Relaxed structures: NaBiTi2O6

The crystal structure of NaBiTi2O6 was changed from C2/m to Cmm2 or R3. The composition was held, and the atoms and the lattice relaxed within each structure's symmetry.

NaBiTi2O6 (C2/m), relaxed in PBEsol (VASP):
{"group": "C2/m", "cell": {"a": 10.804, "b": 5.399, "c": 5.628, "beta": 111.94}, "sites": [["Bi", "2a", 0, 0, 0], ["Na", "2d", 0, 0.5, 0.5], ["O", "4i", 0.1655, 0, 0.8354], ["O", "8j", 0.1305, 0.2506, 0.3459], ["Ti", "4i", 0.2286, 0, 0.5945]]}
